TbCoGa3 (Pm-3m)

The starting structure is that of GdRuGa3 (Pm-3m), with Gd replaced by Tb, and Ru replaced by Co.

VASP relaxed the atoms and the lattice in PBE, with PBE PAW potentials (Co, Ga_d, Tb_3), a 520 eV cutoff, Gaussian smearing of 0.1 eV and 4×4×4 k-points along the computed cell's own vectors. The spins are collinear and spin–orbit coupling is left out, so no moment has an orbital part. An atom's moment is the part within a sphere round it, so the atoms' moments needn't add up to the cell's. In a test, a search of spin orders like the one below ended with antiparallel spins for three in four known antiferromagnets, and with parallel ones for seven in eight ferromagnets.

Computing times, on virtual CPUs of a shared Intel Xeon server
Method | k-points | Work | Runs | Total CPU time
PBE (VASP) | 4×4×4 | 1 cell of 15 atoms, relaxed | 3 | 72 min
A total includes any relaxation, mostly from another method's geometry, and further runs for band edges, spin states, other properties or references, whose cells and meshes can differ.

The 4f electrons of Tb are frozen in the core, as in Tb³⁺, so no computed moment includes theirs. By Hund's rules the free ion has 9 μB, from spin and orbit together, and a crystal's field can lower that. The PBE formation energy is against the pure elements, each relaxed by the same method, and has no fitted corrections. In a test on known compounds, such values lay typically 0.05 eV per atom from measured enthalpies, and over 0.18 in one case of ten. It doesn't show whether the crystal is stable against other compounds.

The crystal is cubic, Pm-3m (No. 221), with a = 6.336 Å. These and the sites are of the conventional cell, and the computed one has 15 atoms.

Element | Site | Position | Spin moment in PBE, without the 4f electrons of Tb (μB)
Co | 3d | 0, 0, 1/2 | 0.18
Ga | 1b | 1/2, 1/2, 1/2 | 0.00
Ga | 8g | 0.2086, 0.2086, 0.2086 | 0.00
Tb | 3c | 0, 1/2, 1/2 | 0.00

Property | Method and value
Net spin moment of the 15-atom cell, without the 4f electrons of Tb | PBE gives 0.56 μB
Formation energy | PBE gives −0.486 eV/atom
Volume | PBE gives 16.96 Å³ per atom

In PBE the state given has parallel spins, and no gap or one of under 0.1 eV. Its spins started with sizes of 2.5 μB on Co. The crystal was first relaxed from a start with parallel spins, and one other pattern of signs was then tried at that geometry. The first state is the one given. The other had no atom with a moment of 0.1 μB or more, with a net moment of 0.01 μB for this cell, and lay 2 meV per atom of Co above it. So small a difference leaves the true order open. The relaxation kept the symmetry of the atoms and their starting spins. Any distortions of under 0.02 Å were then averaged out.